Monoclinic AgCuZn4 from first principles

AgCuZn4 was built from PdCuZn4 (C2/m) by replacing Pd by Ag.

How was it computed?
We optimised the atoms and lattice with plane-wave r2SCAN in our DFT code, keeping the symmetry. For comparison we relaxed it with PBEsol (our DFT code), the machine-learned potential PET-OMAD-S and BEEF-vdW (VASP).

Computing times, on virtual CPUs of a shared AMD EPYC server
Method | k-points | One run
r2SCAN (our DFT code) | 11×11×7 | 84 s on 1 CPU
PBEsol (our DFT code) | 11×11×7 | 55 s on 1 CPU
BEEF-vdW (VASP) | 11×11×7 | not given
r2SCAN+SOC (our DFT code) | 11×11×7 | 2.6 min on 2 CPUs
PET-OMAD-S | n/a | under 1 s on 1 CPU
One run is the wall time to compute the 6-atom cell from scratch, at fixed geometry with those k-points, plus any analysis of its bands, orbitals and charges, which differs between methods.

r2SCAN: This metal's shear constants change too much with the k-mesh or smearing to give. BEEF-vdW is a GGA with nonlocal correlation for dispersion forces, fitted with surface chemistry in mind. The density of states is a broadened average over interpolated bands, and can be 20% or more from the value at the Fermi level itself.

Where are the atoms?
The crystal is monoclinic (C2/m). Its primitive cell in fractional coordinates:
a, b, c = 4.817, 4.817, 5.84 Å; α, β, γ = 107.4°, 107.4°, 40.76°
Cu 0 0 0.5
Zn 0.3323 0.3323 0.181
Zn 0.6677 0.6677 0.819
Zn 0.3364 0.3364 0.6532
Zn 0.6636 0.6636 0.3468
Ag 0 0 0

What is known of its stability?
At 0 K, PET-OMAD-S finds no imaginary vibration in a supercell of 48 atoms.

What does the calculation predict?
Property | Method and value
Formation energy (eV/atom) | r2SCAN gives −0.027, PBEsol gives −0.042, PET-OMAD-S gives −0.072, BEEF-vdW gives −0.016
Volume per atom (Å³) | r2SCAN gives 13.97, PBEsol gives 13.76, PET-OMAD-S gives 13.73, BEEF-vdW gives 15.16
Bulk modulus (GPa) | r2SCAN gives 112, PET-OMAD-S gives 108
Density of states at E_F (states/eV per atom) | r2SCAN gives 0.20, PBEsol gives 0.20, BEEF-vdW gives 0.24
Highest phonon at Γ (cm⁻¹) | PBEsol gives 204, PET-OMAD-S gives 204

It has no band gap in r2SCAN, and the states at the Fermi level are mainly Zn p and Zn s.